Relaxed structures: In4P2BiSb

A uniaxial stress strained In4P2BiSb along [100]. Positive strain is tensile. Indices refer to the conventional cell of the ordered crystal (Pmm2). On the tetragonal axes of the simpler crystal in which Bi and Sb aren't told apart, [100] is of the type <100>. The atoms and the rest of the lattice relaxed, so that the only stress is the imposed one.

In4P2BiSb (Pmm2), relaxed in AM05 (VASP):
{"group": "Pmm2", "cell": {"a": 4.414, "b": 8.848, "c": 6.29}, "sites": [["Bi", "1d", 0.5, 0.5, 0.9986], ["In", "1a", 0, 0, 0.272], ["In", "1b", 0, 0.5, 0.2856], ["In", "2h", 0.5, 0.2449, 0.7218], ["P", "2g", 0, 0.2469, 0.4998], ["Sb", "1c", 0.5, 0, 0.0006]]}

In4P2BiSb (Pmm2), relaxed in SCAN (VASP):
{"group": "Pmm2", "cell": {"a": 4.392, "b": 8.845, "c": 6.296}, "sites": [["Bi", "1d", 0.5, 0.5, 0.9982], ["In", "1a", 0, 0, 0.2708], ["In", "1b", 0, 0.5, 0.2842], ["In", "2h", 0.5, 0.2455, 0.7246], ["P", "2g", 0, 0.2474, 0.4991], ["Sb", "1c", 0.5, 0, 0.9994]]}

In4P2BiSb (Pmm2), relaxed in PBEsol+D3(BJ) (SIESTA):
{"group": "Pmm2", "cell": {"a": 4.382, "b": 8.787, "c": 6.235}, "sites": [["Bi", "1d", 0.5, 0.5, 0.9984], ["In", "1a", 0, 0, 0.2719], ["In", "1b", 0, 0.5, 0.2857], ["In", "2h", 0.5, 0.2448, 0.7219], ["P", "2g", 0, 0.2469, 0.4997], ["Sb", "1c", 0.5, 0, 0.0007]]}

In4P2BiSb (Pmm2), -0.5% uniaxial strain along [100], relaxed in r2SCAN (VASP):
{"group": "Pmm2", "cell": {"a": 4.403, "b": 8.87, "c": 6.323}, "sites": [["Bi", "1d", 0.5, 0.5, 0.9982], ["In", "1a", 0, 0, 0.2722], ["In", "1b", 0, 0.5, 0.2856], ["In", "2h", 0.5, 0.245, 0.7225], ["P", "2g", 0, 0.247, 0.4994], ["Sb", "1c", 0.5, 0, 0.0001]]}

In4P2BiSb (Pmm2), -0.5% uniaxial strain along [100], relaxed in PBEsol (GPAW):
{"group": "Pmm2", "cell": {"a": 4.37, "b": 8.806, "c": 6.269}, "sites": [["Bi", "1d", 0.5, 0.5, 0.9981], ["In", "1a", 0, 0, 0.2721], ["In", "1b", 0, 0.5, 0.2862], ["In", "2h", 0.5, 0.2448, 0.7224], ["P", "2g", 0, 0.2469, 0.4994], ["Sb", "1c", 0.5, 0, 0.0001]]}

In4P2BiSb (Pmm2), -0.5% uniaxial strain along [100], relaxed in AM05 (VASP):
{"group": "Pmm2", "cell": {"a": 4.392, "b": 8.85, "c": 6.305}, "sites": [["Bi", "1d", 0.5, 0.5, 0.9981], ["In", "1a", 0, 0, 0.2724], ["In", "1b", 0, 0.5, 0.286], ["In", "2h", 0.5, 0.2449, 0.7222], ["P", "2g", 0, 0.2469, 0.4994], ["Sb", "1c", 0.5, 0, 0.0002]]}

In4P2BiSb (Pmm2), -0.5% uniaxial strain along [100], relaxed in PBEsol+D3(BJ) (SIESTA):
{"group": "Pmm2", "cell": {"a": 4.36, "b": 8.788, "c": 6.253}, "sites": [["Bi", "1d", 0.5, 0.5, 0.9979], ["In", "1a", 0, 0, 0.2723], ["In", "1b", 0, 0.5, 0.286], ["In", "2h", 0.5, 0.2448, 0.7224], ["P", "2g", 0, 0.2469, 0.4993], ["Sb", "1c", 0.5, 0, 0.0003]]}

In4P2BiSb (Pmm2), -1% uniaxial strain along [100], relaxed in r2SCAN (VASP):
{"group": "Pmm2", "cell": {"a": 4.38, "b": 8.871, "c": 6.339}, "sites": [["Bi", "1d", 0.5, 0.5, 0.9977], ["In", "1a", 0, 0, 0.2726], ["In", "1b", 0, 0.5, 0.2859], ["In", "2h", 0.5, 0.245, 0.7229], ["P", "2g", 0, 0.247, 0.4991], ["Sb", "1c", 0.5, 0, 0.9997]]}

In4P2BiSb (Pmm2), -1% uniaxial strain along [100], relaxed in PBEsol (GPAW) (doubtful: the k-mesh, or the interpolation on it, may be too coarse):
{"group": "Pmm2", "cell": {"a": 4.348, "b": 8.81, "c": 6.286}, "sites": [["Bi", "1d", 0.5, 0.5, 0.9975], ["In", "1a", 0, 0, 0.2726], ["In", "1b", 0, 0.5, 0.2867], ["In", "2h", 0.5, 0.2447, 0.7228], ["P", "2g", 0, 0.2469, 0.4989], ["Sb", "1c", 0.5, 0, 0.9996]]}

In4P2BiSb (Pmm2), -1% uniaxial strain along [100], relaxed in AM05 (VASP) (doubtful: the k-mesh, or the interpolation on it, may be too coarse):
{"group": "Pmm2", "cell": {"a": 4.37, "b": 8.853, "c": 6.321}, "sites": [["Bi", "1d", 0.5, 0.5, 0.9976], ["In", "1a", 0, 0, 0.2728], ["In", "1b", 0, 0.5, 0.2865], ["In", "2h", 0.5, 0.2448, 0.7227], ["P", "2g", 0, 0.2469, 0.499], ["Sb", "1c", 0.5, 0, 0.9997]]}

In4P2BiSb (Pmm2), -1% uniaxial strain along [100], relaxed in PBEsol+D3(BJ) (SIESTA):
{"group": "Pmm2", "cell": {"a": 4.338, "b": 8.789, "c": 6.27}, "sites": [["Bi", "1d", 0.5, 0.5, 0.9975], ["In", "1a", 0, 0, 0.2727], ["In", "1b", 0, 0.5, 0.2865], ["In", "2h", 0.5, 0.2448, 0.7229], ["P", "2g", 0, 0.2469, 0.4989], ["Sb", "1c", 0.5, 0, 0.9998]]}

In4P2BiSb (Pmm2), -1.5% uniaxial strain along [100], relaxed in r2SCAN (VASP):
{"group": "Pmm2", "cell": {"a": 4.358, "b": 8.873, "c": 6.355}, "sites": [["Bi", "1d", 0.5, 0.5, 0.9973], ["In", "1a", 0, 0, 0.273], ["In", "1b", 0, 0.5, 0.2863], ["In", "2h", 0.5, 0.245, 0.7234], ["P", "2g", 0, 0.247, 0.4987], ["Sb", "1c", 0.5, 0, 0.9993]]}

In4P2BiSb (Pmm2), -1.5% uniaxial strain along [100], relaxed in PBEsol (GPAW) (doubtful: the k-mesh, or the interpolation on it, may be too coarse):
{"group": "Pmm2", "cell": {"a": 4.326, "b": 8.827, "c": 6.301}, "sites": [["Bi", "1d", 0.5, 0.5, 0.9963], ["In", "1a", 0, 0, 0.2731], ["In", "1b", 0, 0.5, 0.2881], ["In", "2h", 0.5, 0.2445, 0.7234], ["P", "2g", 0, 0.2468, 0.4984], ["Sb", "1c", 0.5, 0, 0.9988]]}

In4P2BiSb (Pmm2), -1.5% uniaxial strain along [100], relaxed in AM05 (VASP) (doubtful: the k-mesh, or the interpolation on it, may be too coarse):
{"group": "Pmm2", "cell": {"a": 4.348, "b": 8.861, "c": 6.336}, "sites": [["Bi", "1d", 0.5, 0.5, 0.9968], ["In", "1a", 0, 0, 0.2732], ["In", "1b", 0, 0.5, 0.2874], ["In", "2h", 0.5, 0.2447, 0.7232], ["P", "2g", 0, 0.2469, 0.4986], ["Sb", "1c", 0.5, 0, 0.999]]}

In4P2BiSb (Pmm2), -1.5% uniaxial strain along [100], relaxed in SCAN (VASP):
{"group": "Pmm2", "cell": {"a": 4.328, "b": 8.84, "c": 6.335}, "sites": [["Bi", "1d", 0.5, 0.5, 0.9964], ["In", "1a", 0, 0, 0.2732], ["In", "1b", 0, 0.5, 0.2845], ["In", "2h", 0.5, 0.2451, 0.7249], ["P", "2g", 0, 0.2476, 0.4985], ["Sb", "1c", 0.5, 0, 0.9991]]}

In4P2BiSb (Pmm2), -1.5% uniaxial strain along [100], relaxed in PBEsol+D3(BJ) (SIESTA):
{"group": "Pmm2", "cell": {"a": 4.316, "b": 8.793, "c": 6.287}, "sites": [["Bi", "1d", 0.5, 0.5, 0.9969], ["In", "1a", 0, 0, 0.2731], ["In", "1b", 0, 0.5, 0.287], ["In", "2h", 0.5, 0.2448, 0.7234], ["P", "2g", 0, 0.2468, 0.4984], ["Sb", "1c", 0.5, 0, 0.9993]]}

In4P2BiSb (Pmm2), -1.5% uniaxial strain along [100], other dimensions held, relaxed in r2SCAN (VASP):
{"group": "Pmm2", "cell": {"a": 4.358, "b": 8.87, "c": 6.307}, "sites": [["Bi", "1d", 0.5, 0.5, 0.9972], ["In", "1a", 0, 0, 0.2732], ["In", "1b", 0, 0.5, 0.2866], ["In", "2h", 0.5, 0.245, 0.7232], ["P", "2g", 0, 0.247, 0.4987], ["Sb", "1c", 0.5, 0, 0.9993]]}

In4P2BiSb (Pmm2), -1.5% uniaxial strain along [100], other dimensions held, relaxed in PBEsol (GPAW) (doubtful: the k-mesh, or the interpolation on it, may be too coarse):
{"group": "Pmm2", "cell": {"a": 4.326, "b": 8.806, "c": 6.252}, "sites": [["Bi", "1d", 0.5, 0.5, 0.9968], ["In", "1a", 0, 0, 0.2732], ["In", "1b", 0, 0.5, 0.2878], ["In", "2h", 0.5, 0.2446, 0.7231], ["P", "2g", 0, 0.2469, 0.4985], ["Sb", "1c", 0.5, 0, 0.9991]]}

In4P2BiSb (Pmm2), -1.5% uniaxial strain along [100], other dimensions held, relaxed in AM05 (VASP) (doubtful: the k-mesh, or the interpolation on it, may be too coarse):
{"group": "Pmm2", "cell": {"a": 4.348, "b": 8.849, "c": 6.289}, "sites": [["Bi", "1d", 0.5, 0.5, 0.9971], ["In", "1a", 0, 0, 0.2733], ["In", "1b", 0, 0.5, 0.2872], ["In", "2h", 0.5, 0.2448, 0.7229], ["P", "2g", 0, 0.247, 0.4987], ["Sb", "1c", 0.5, 0, 0.9992]]}

In4P2BiSb (Pmm2), -1.5% uniaxial strain along [100], other dimensions held, relaxed in PBEsol+D3(BJ) (SIESTA):
{"group": "Pmm2", "cell": {"a": 4.316, "b": 8.787, "c": 6.235}, "sites": [["Bi", "1d", 0.5, 0.5, 0.9969], ["In", "1a", 0, 0, 0.2734], ["In", "1b", 0, 0.5, 0.2872], ["In", "2h", 0.5, 0.2448, 0.7232], ["P", "2g", 0, 0.2469, 0.4984], ["Sb", "1c", 0.5, 0, 0.9994]]}
